Relaxed structures: ReSi11N16

A second Re atom was put on Si sites at different distances from the first, in Re-doped Si3N4. All runs used one cell of 28 atoms, in which the atoms and the lattice relaxed.

ReSi11N16 (P1), spin-polarized, relaxed in HSE06:
28
Lattice="0.0047 0.0413 5.6969 7.7854 0.0426 0.0063 -3.8556 6.7596 0.0464" pbc="T T T"
Re 0.545 6.075 0.106
N -0.06 4.308 0.356
N 0.002 0.019 1.215
Si 1.671 0.55 1.191
Si 6.529 1.249 1.244
Si 3.568 5.126 1.231
N 1.768 2.318 1.313
N 5.005 4.14 1.281
N 4.973 0.551 1.394
N -1.187 2.236 2.645
N 2.473 0.073 2.66
N 2.72 4.644 2.669
Si 4.084 0.679 2.857
Si 2.333 2.948 2.864
Si 5.253 3.376 2.854
N 3.905 2.345 3.23
N 0.013 0.04 4.028
Si -0.302 1.751 4.049
Si 2.631 5.724 4.011
N 1.122 6.522 4.012
N -2.225 4.464 4.141
Si -2.198 6.225 4.111
N 1.2 2.663 4.162
N 6.554 2.199 5.469
N 2.491 4.836 5.567
N -1.427 6.707 5.557
Si 1.368 3.434 5.718
Si -1.654 3.844 5.671

ReSi11N16 (P1), spin-polarized, relaxed in PBEsol:
28
Lattice="0.0067 0.0359 5.7174 7.8044 0.0417 0.009 -3.8659 6.7744 0.0387" pbc="T T T"
Re 0.568 6.09 0.1
N -0.061 4.328 0.368
N 0.007 0.017 1.213
Si 1.681 0.545 1.188
Si 6.549 1.251 1.242
Si 3.573 5.135 1.231
N 1.775 2.318 1.316
N 5.012 4.145 1.286
N 4.987 0.541 1.404
N -1.189 2.242 2.647
N 2.475 0.065 2.666
N 2.726 4.649 2.675
Si 4.087 0.673 2.87
Si 2.336 2.949 2.873
Si 5.262 3.381 2.863
N 3.913 2.343 3.25
N 0.016 0.039 4.047
Si 2.639 5.733 4.024
N 1.117 6.524 4.016
Si -0.305 1.754 4.059
Si -2.201 6.236 4.119
N 1.201 2.667 4.175
N -2.234 4.472 4.153
N 6.567 2.204 5.486
N 2.494 4.841 5.582
N -1.403 6.712 5.565
Si 1.368 3.435 5.74
Si -1.66 3.858 5.689

ReSi11N16 (P1), spin-polarized, relaxed in r2SCAN:
28
Lattice="0.0066 0.0405 5.7026 7.7944 0.0406 0.0089 -3.8619 6.7661 0.0441" pbc="T T T"
Re 0.538 6.087 0.108
N -0.061 4.309 0.36
N 0.002 0.019 1.215
Si 1.671 0.552 1.192
Si 6.536 1.247 1.245
Si 3.574 5.128 1.233
N 1.773 2.321 1.317
N 5.012 4.14 1.286
N 4.976 0.558 1.399
N -1.184 2.237 2.646
N 2.475 0.066 2.66
N 2.722 4.65 2.671
Si 4.084 0.676 2.863
Si 2.337 2.954 2.87
Si 5.264 3.374 2.86
N 3.91 2.344 3.238
N 0.013 0.039 4.032
Si 2.633 5.727 4.017
N 1.12 6.521 4.009
Si -0.3 1.752 4.052
N -2.224 4.466 4.145
Si -2.203 6.228 4.11
N 1.201 2.668 4.168
N 6.56 2.195 5.474
N 2.507 4.831 5.569
N -1.434 6.722 5.555
Si 1.375 3.438 5.726
Si -1.655 3.842 5.676

ReSi11N16 (P1), spin-polarized, relaxed in r2SCAN+rVV10:
28
Lattice="0.0069 0.0403 5.6961 7.7818 0.0395 0.0093 -3.8565 6.7581 0.0437" pbc="T T T"
Re 0.538 6.078 0.11
N -0.062 4.302 0.368
N 0.002 0.019 1.211
Si 1.67 0.55 1.189
Si 6.526 1.246 1.242
Si 3.566 5.121 1.23
N 1.772 2.316 1.317
N 5.002 4.134 1.285
N 4.965 0.561 1.399
N -1.178 2.238 2.639
N 2.472 0.061 2.653
N 2.713 4.644 2.666
Si 4.077 0.675 2.863
Si 2.332 2.95 2.869
Si 5.256 3.37 2.858
N 3.903 2.342 3.244
N 0.014 0.039 4.026
Si -0.3 1.75 4.045
Si 2.628 5.719 4.011
N 1.117 6.512 4.005
N -2.221 4.462 4.141
Si -2.199 6.221 4.104
N 1.199 2.664 4.164
N 6.545 2.19 5.464
N -1.428 6.716 5.546
N 2.504 4.823 5.561
Si 1.374 3.432 5.721
Si -1.654 3.837 5.67

ReSi5N8 (P1), close pair, relaxed in HSE06:
28
Lattice="0.0796 -0.0045 5.7383 7.8432 0.0418 0.1079 -3.885 6.8486 -0.0586" pbc="T T T"
N -0.019 4.328 0.322
Si 1.692 0.52 1.213
Si 3.637 5.161 1.241
Si 6.596 1.214 1.328
N 1.771 2.29 1.31
N 3.979 6.868 1.281
N 5.103 4.205 1.362
N 5.08 0.425 1.505
N -1.162 2.209 2.647
N 2.685 4.644 2.602
N 2.485 0.078 2.701
Si 4.047 0.771 2.811
Si 2.351 2.963 2.844
Si 5.364 3.405 2.923
N 3.95 2.423 3.185
Re 2.52 5.917 4.017
N 0.874 6.802 4.047
N 0.193 0.07 4.126
Si -0.223 1.757 4.059
N -2.126 4.475 4.131
Si -2.083 6.258 4.115
N 1.27 2.68 4.172
N 6.684 2.172 5.605
N -1.287 6.689 5.57
Si -1.553 3.842 5.68
N 2.608 4.782 5.705
Re 0.755 6.052 5.715
Si 1.491 3.394 5.753

ReSi5N8 (P1), close pair, relaxed in PBEsol:
28
Lattice="0.0823 -0.0042 5.7437 7.8484 0.0536 0.1117 -3.8775 6.8758 -0.0603" pbc="T T T"
N -0.011 4.345 0.331
Si 1.701 0.515 1.218
Si 3.644 5.193 1.235
Si 6.604 1.23 1.328
N 1.777 2.292 1.302
N 3.996 6.903 1.28
N 5.11 4.238 1.372
N 5.084 0.435 1.51
N -1.156 2.225 2.639
N 2.661 4.674 2.591
N 2.496 0.079 2.716
Si 4.057 0.795 2.828
Si 2.343 2.98 2.838
Si 5.373 3.433 2.93
N 3.95 2.456 3.196
Re 2.526 5.954 4.007
N 0.192 0.066 4.136
Si -0.23 1.757 4.058
N -2.12 4.493 4.135
Si -2.069 6.276 4.125
N 0.915 6.903 4.087
N 1.267 2.686 4.169
N 6.685 2.195 5.61
N -1.257 6.69 5.586
Si 1.502 3.404 5.746
Si -1.548 3.86 5.688
N 2.629 4.798 5.688
Re 0.782 6.069 5.735

ReSi5N8 (P1), close pair, relaxed in r2SCAN:
28
Lattice="0.0831 -0.0055 5.7429 7.848 0.0461 0.1128 -3.8837 6.861 -0.0622" pbc="T T T"
N -0.017 4.331 0.327
Si 1.694 0.521 1.215
Si 3.645 5.172 1.242
Si 6.602 1.22 1.333
N 1.773 2.293 1.311
N 3.986 6.882 1.283
N 5.112 4.217 1.37
N 5.082 0.437 1.511
N -1.157 2.214 2.646
N 2.677 4.657 2.596
N 2.492 0.072 2.702
Si 4.05 0.779 2.82
Si 2.35 2.976 2.845
Si 5.374 3.413 2.93
N 3.951 2.435 3.189
Re 2.522 5.932 4.02
N 0.199 0.072 4.13
Si -0.221 1.757 4.06
N -2.121 4.481 4.135
Si -2.079 6.266 4.113
N 0.886 6.845 4.059
N 1.271 2.686 4.174
N 6.688 2.175 5.612
N -1.284 6.702 5.568
Si -1.548 3.842 5.685
N 2.633 4.774 5.704
Re 0.761 6.063 5.725
Si 1.501 3.399 5.756

ReSi5N8 (P1), close pair, relaxed in r2SCAN+rVV10:
28
Lattice="0.0837 -0.0049 5.734 7.8341 0.0462 0.1136 -3.8767 6.8526 -0.0619" pbc="T T T"
N -0.016 4.322 0.336
Si 1.693 0.518 1.213
Si 3.639 5.166 1.236
Si 6.591 1.219 1.33
N 1.773 2.288 1.308
N 3.979 6.873 1.281
N 5.102 4.213 1.37
N 5.074 0.436 1.514
N -1.152 2.214 2.639
N 2.664 4.653 2.584
N 2.489 0.068 2.698
Si 4.041 0.782 2.82
Si 2.343 2.974 2.84
Si 5.365 3.411 2.928
N 3.943 2.437 3.192
Re 2.514 5.928 4.007
N 0.199 0.071 4.124
Si -0.222 1.754 4.052
N -2.115 4.476 4.13
Si -2.074 6.257 4.108
N 0.885 6.848 4.061
N 1.268 2.682 4.168
N 6.672 2.172 5.601
N -1.277 6.693 5.561
Si 1.503 3.394 5.746
Si -1.545 3.837 5.678
N 2.636 4.765 5.686
Re 0.764 6.054 5.721

ReSi5N8 (P1), middle pair, relaxed in HSE06:
28
Lattice="0.0932 0.0847 5.7752 7.7585 0.1287 0.1276 -3.7674 6.807 0.0379" pbc="T T T"
Si 1.36 3.594 0.074
N -0.098 4.45 0.331
Re 0.46 6.275 0.262
Re 2.039 0.748 1.02
N -3.684 6.788 1.226
Si 6.603 1.291 1.394
N 1.857 2.626 1.423
N 5.001 4.19 1.401
Si 3.625 5.271 1.375
N 5.067 0.535 1.62
N -1.086 2.219 2.689
N -1.184 6.814 2.766
N 2.789 4.823 2.868
Si 4.125 0.732 3.031
Si 2.41 3.134 3.026
Si 5.299 3.411 2.963
N 3.93 2.411 3.349
Si -2.155 6.134 3.993
Si -0.202 1.797 4.139
N -2.179 4.401 4.137
N 7.814 0.198 4.173
Si 2.729 5.909 4.217
N 1.292 2.766 4.329
N 1.224 6.735 4.298
N -1.325 6.57 5.383
N 6.658 2.334 5.705
Si -1.569 3.892 5.716
N 2.604 5.036 5.764

ReSi5N8 (P1), middle pair, relaxed in PBEsol:
28
Lattice="0.0853 0.0793 5.79 7.7738 0.1311 0.1169 -3.7729 6.8201 0.0368" pbc="T T T"
Si 1.358 3.604 0.072
Re 0.46 6.306 0.249
N -0.105 4.481 0.334
Re 2.073 0.751 1.005
N -3.66 6.801 1.24
Si 6.639 1.292 1.397
N 1.853 2.633 1.422
N 5.006 4.194 1.403
Si 3.635 5.288 1.376
N 5.103 0.508 1.621
N -1.087 2.222 2.703
N -1.201 6.785 2.744
N 2.789 4.835 2.87
Si 4.106 0.723 3.004
Si 2.405 3.14 3.023
Si 5.298 3.406 2.966
N 3.925 2.404 3.35
Si -2.179 6.128 3.988
N 7.817 0.2 4.182
Si -0.202 1.8 4.159
N -2.205 4.394 4.16
Si 2.725 5.92 4.224
N 1.286 2.779 4.333
N 1.213 6.761 4.303
N -1.31 6.611 5.347
N 6.671 2.338 5.72
Si -1.587 3.892 5.74
N 2.601 5.046 5.775

ReSi5N8 (P1), middle pair, relaxed in r2SCAN:
28
Lattice="0.0982 0.0878 5.7799 7.7785 0.1264 0.1342 -3.7792 6.8113 0.0386" pbc="T T T"
Si 1.367 3.596 0.083
N -0.1 4.456 0.332
Re 0.44 6.297 0.272
Re 2.056 0.747 1.018
N -3.702 6.792 1.224
Si 6.624 1.292 1.401
N 1.847 2.632 1.44
N 5.018 4.193 1.411
Si 3.635 5.271 1.379
N 5.086 0.535 1.631
N -1.086 2.222 2.692
N -1.177 6.807 2.769
N 2.792 4.83 2.874
Si 4.138 0.733 3.04
Si 2.415 3.139 3.034
Si 5.316 3.41 2.974
N 3.939 2.414 3.355
Si -2.165 6.136 3.99
Si -0.197 1.8 4.143
N -2.183 4.403 4.141
N 7.837 0.197 4.178
Si 2.74 5.909 4.229
N 1.297 2.771 4.338
N 1.234 6.748 4.315
N -1.334 6.58 5.372
N 6.677 2.335 5.714
Si -1.569 3.894 5.722
N 2.633 5.023 5.767

ReSi5N8 (P1), middle pair, relaxed in r2SCAN+rVV10:
28
Lattice="0.0971 0.0901 5.7724 7.7639 0.124 0.1328 -3.7741 6.8029 0.042" pbc="T T T"
Si 1.361 3.591 0.089
N -0.105 4.45 0.338
Re 0.439 6.289 0.277
Re 2.055 0.75 1.009
N -3.692 6.786 1.225
Si 6.615 1.29 1.399
N 1.84 2.629 1.444
N 5.004 4.184 1.411
Si 3.626 5.264 1.378
N 5.079 0.535 1.631
N -1.08 2.224 2.687
N -1.176 6.79 2.758
N 2.782 4.825 2.872
Si 4.127 0.73 3.036
Si 2.408 3.135 3.035
Si 5.305 3.404 2.971
N 3.93 2.408 3.358
Si -2.163 6.128 3.982
Si -0.198 1.8 4.138
N -2.184 4.398 4.138
N 7.822 0.197 4.17
Si 2.732 5.901 4.225
N 1.294 2.766 4.34
N 1.23 6.741 4.313
N -1.33 6.579 5.358
N 6.658 2.331 5.704
Si -1.572 3.89 5.716
N 2.626 5.018 5.762

ReSi5N8 (P1), far pair, spin-polarized, relaxed in HSE06:
28
Lattice="-0.0133 0.0324 5.7325 7.8768 0.0817 -0.0185 -3.8674 6.8489 0.0481" pbc="T T T"
Si 1.415 3.506 0.064
Re 0.522 6.139 0.1
N -0.069 4.353 0.339
N -0.012 0.061 1.248
Si 1.674 0.581 1.209
Si 6.548 1.284 1.193
Si 3.638 5.282 1.237
N 1.797 2.373 1.334
N 5.066 4.288 1.25
N 5.019 0.511 1.4
N -1.253 2.313 2.536
N 2.476 0.116 2.701
N 2.798 4.732 2.666
Si 2.463 3.038 2.84
Si 5.313 3.48 2.814
Si 4.128 0.692 2.863
N 4.004 2.386 3.174
Re -0.147 1.767 3.999
N 1.124 6.595 4.047
N -2.192 4.492 4.145
Si 2.624 5.752 4.051
Si -2.204 6.255 4.14
N 3.993 6.764 4.127
N 1.408 2.875 4.202
N 6.498 2.24 5.49
N -1.472 6.791 5.605
Si -1.699 3.853 5.7
N 2.485 4.958 5.658

ReSi5N8 (P1), far pair, spin-polarized, relaxed in PBEsol:
28
Lattice="-0.039 0.0181 5.7469 7.9003 0.0661 -0.0539 -3.893 6.8642 0.0482" pbc="T T T"
Si 1.402 3.487 0.009
Re 0.515 6.128 0.069
N -0.081 4.34 0.318
Si 1.672 0.583 1.21
Si 6.553 1.263 1.182
N 5.069 4.289 1.221
Si 3.632 5.283 1.204
N -0.016 0.067 1.253
N 1.809 2.366 1.291
N 5.036 0.466 1.399
N -1.253 2.334 2.564
N 2.795 4.729 2.639
N 2.467 0.113 2.71
Si 2.463 3.026 2.797
Si 5.312 3.483 2.787
Si 4.127 0.675 2.855
N 4.011 2.376 3.155
Si 2.606 5.741 4.033
N 1.095 6.584 4.04
Re -0.189 1.769 4.055
N 3.98 6.774 4.123
N 1.398 2.855 4.153
N -2.24 4.505 4.159
Si -2.233 6.27 4.158
N 6.421 2.199 5.469
N 2.452 4.943 5.64
N -1.489 6.78 5.632
Si -1.755 3.848 5.715

ReSi5N8 (P1), far pair, spin-polarized, relaxed in r2SCAN:
28
Lattice="-0.0339 0.0274 5.7382 7.8874 0.0635 -0.0467 -3.8887 6.8625 0.0558" pbc="T T T"
Si 1.413 3.485 0.018
Re 0.502 6.129 0.084
N -0.075 4.33 0.316
N -0.022 0.072 1.249
Si 1.668 0.583 1.214
Si 6.538 1.272 1.194
N 5.065 4.296 1.237
Si 3.625 5.282 1.214
N 1.804 2.368 1.301
N 5.018 0.488 1.398
N -1.256 2.333 2.562
N 2.777 4.733 2.64
N 2.471 0.11 2.706
Si 2.456 3.034 2.806
Si 5.312 3.479 2.796
Si 4.125 0.684 2.855
N 4.001 2.384 3.151
Si 2.606 5.743 4.03
N 1.11 6.603 4.044
Re -0.187 1.759 4.058
N 3.983 6.754 4.117
N 1.401 2.855 4.162
N -2.223 4.503 4.161
Si -2.225 6.264 4.156
N 6.407 2.214 5.485
N 2.469 4.94 5.632
N -1.506 6.796 5.628
Si -1.745 3.852 5.717

ReSi5N8 (P1), far pair, spin-polarized, relaxed in r2SCAN+rVV10:
28
Lattice="-0.0154 0.0289 5.7307 7.8758 0.077 -0.0215 -3.871 6.8471 0.0452" pbc="T T T"
Si 1.413 3.501 0.059
Re 0.512 6.141 0.104
N -0.076 4.342 0.343
N -0.013 0.063 1.245
Si 1.671 0.583 1.208
Si 6.547 1.28 1.19
N 5.063 4.282 1.247
Si 3.635 5.276 1.229
N 1.802 2.369 1.329
N 5.021 0.512 1.408
N -1.241 2.323 2.53
N 2.476 0.104 2.694
N 2.788 4.731 2.655
Si 2.464 3.037 2.834
Si 5.317 3.475 2.81
Si 4.122 0.686 2.868
N 4.005 2.382 3.179
Re -0.145 1.758 4.004
Si 2.615 5.74 4.046
N 1.117 6.585 4.04
N -2.194 4.491 4.141
Si -2.208 6.252 4.132
N 3.987 6.748 4.121
N 1.41 2.875 4.193
N 6.466 2.223 5.477
N 2.488 4.942 5.649
N -1.481 6.793 5.596
Si -1.709 3.845 5.695

Si3N4 (P1), relaxed in PBEsol:
28
Lattice="0.0002 -0.0003 5.6336 7.7727 -0.0004 0 -3.8864 6.7291 -0.0003" pbc="T T T"
Si 1.347 3.443 0.001
Si -1.577 3.841 0.002
Si 0.229 6.174 0.001
N 0 4.486 0.32
N 0 0 1.165
Si 1.636 0.578 1.169
Si 6.454 1.127 1.17
Si 3.569 5.023 1.169
N 4.922 0.305 1.282
N 1.69 2.316 1.281
N 5.048 4.107 1.282
N 2.465 0.026 2.599
N 6.517 2.12 2.599
N 2.677 4.582 2.598
Si 4.116 0.554 2.818
Si 2.31 2.888 2.818
Si 5.234 3.286 2.818
N 3.887 2.242 3.136
N 0 -0.001 3.982
Si -0.318 1.705 3.986
Si 2.567 5.602 3.986
Si -2.251 6.151 3.986
N 1.162 2.62 4.098
N -2.196 4.413 4.099
N 1.034 6.424 4.098
N -1.21 2.146 5.416
N 2.631 4.608 5.415
N -1.422 6.702 5.415
